Relaxed structures: CuZn

In CuZn, one Zn atom in 16 was replaced by Mg or Al. All runs used one cell of 32 atoms, in which the atoms and the lattice relaxed.

Mg substituting for Zn in CuZn (R-3m), 1 in 16, relaxed in PBEsol (Quantum ESPRESSO):
{"group": "R-3m", "cell": {"a": 10.493, "c": 12.51}, "sites": [["Cu", "3b", 0, 0, 0.5], ["Cu", "9d", 0, 0.5, 0.5], ["Cu", "18g", 0, 0.2491, 0.5], ["Cu", "18h", 0.085, 0.1699, 0.1685], ["Mg", "3a", 0, 0, 0], ["Zn", "9e", 0, 0.5, 0], ["Zn", "18f", 0, 0.2536, 0], ["Zn", "18h", 0.083, 0.1661, 0.6667]]}

Al substituting for Zn in CuZn (R-3m), 1 in 16, relaxed in PBEsol (Quantum ESPRESSO):
{"group": "R-3m", "cell": {"a": 10.465, "c": 12.486}, "sites": [["Al", "3a", 0, 0, 0], ["Cu", "3b", 0, 0, 0.5], ["Cu", "9d", 0, 0.5, 0.5], ["Cu", "18g", 0, 0.2497, 0.5], ["Cu", "18h", 0.0833, 0.1665, 0.1655], ["Zn", "9e", 0, 0.5, 0], ["Zn", "18f", 0, 0.2522, 0], ["Zn", "18h", 0.083, 0.166, 0.667]]}
